Relaxed structures: Zr2Ti2Se5Te3

In Zr2Ti2Se5Te3, one Te atom in 9 (site 2 of 3) was replaced by As or Bi. All runs used one cell of 36 atoms, in which the atoms and the lattice relaxed.

As substituting for Te (site 2 of 3) in Zr2Ti2Se5Te3 (P1), 1 in 9, relaxed in rVV10:
36
Lattice="6.3566 3.7779 6.5574 6.3796 -3.7713 -6.5384 0.0174 7.5281 -6.5357" pbc="T T T"
Te 7.801 1.862 -8.653
Te 7.79 5.65 -8.646
Se 4.765 3.785 -7.576
Ti 3.282 5.59 -6.529
Ti 9.644 5.692 -6.482
Se 8.082 0.006 -5.516
Se 1.701 3.761 -5.517
Te 7.824 3.772 -5.477
Te 1.471 7.537 -5.494
Se 8.059 7.522 -5.5
Se 4.839 1.85 -4.458
Se 4.81 -1.921 -4.42
Se 11.206 5.645 -4.437
Se 4.858 5.659 -4.434
Zr 3.329 3.748 -3.36
Zr 3.343 -0.006 -3.286
Zr 9.661 0.031 -3.3
Zr 3.356 7.533 -3.25
Zr 9.595 7.474 -3.254
Zr 9.667 3.831 -3.192
Te 1.412 1.897 -2.12
Te 7.747 1.893 -2.107
As 7.993 5.647 -2.059
Te 7.753 9.404 -2.081
Se 4.707 0.001 -0.971
Se 11.096 0.006 -1.023
Se 4.751 3.784 -1.039
Se 4.735 7.53 -0.956
Se 11.099 3.741 -0.925
Ti 9.564 5.696 -0.09
Ti 3.281 1.951 0.015
Ti 3.28 5.625 0.037
Ti 9.627 1.847 0.055
Te 7.795 3.765 1.051
Se 4.819 1.892 2.108
Se 4.813 5.698 2.134

Bi substituting for Te (site 2 of 3) in Zr2Ti2Se5Te3 (P1), 1 in 9, relaxed in rVV10:
36
Lattice="6.4554 3.7244 6.534 6.5094 -3.7268 -6.5395 0.0249 7.4846 -6.5559" pbc="T T T"
Te 7.909 1.883 -8.663
Te 7.933 5.685 -8.661
Se 4.878 3.758 -7.581
Ti 9.841 5.655 -6.565
Ti 3.48 1.928 -6.488
Ti 3.347 5.588 -6.517
Se 1.778 3.712 -5.588
Se 8.22 0.016 -5.516
Te 8.005 3.806 -5.454
Te 1.483 7.466 -5.535
Se 8.286 7.481 -5.511
Se 11.466 5.593 -4.493
Se 4.958 -1.836 -4.433
Se 4.935 1.859 -4.386
Se 4.894 5.622 -4.426
Zr 9.962 7.48 -3.369
Zr 3.374 0.014 -3.258
Zr 9.833 0.009 -3.339
Zr 9.995 3.729 -3.297
Zr 3.305 3.754 -3.326
Zr 3.344 7.496 -3.283
Te 7.93 9.202 -2.163
Te 1.408 1.836 -2.139
Te 7.948 1.968 -2.117
Bi 7.744 5.585 -2.082
Se 11.305 -0.002 -1.071
Se 4.759 3.736 -1.057
Se 4.77 0.003 -0.975
Se 11.318 3.728 -0.973
Se 4.762 7.455 -1.009
Ti 9.838 1.803 0.026
Ti 3.275 1.909 0.023
Ti 3.275 5.559 0
Te 7.994 3.755 0.978
Se 4.869 1.853 2.088
Se 4.913 5.59 2.06
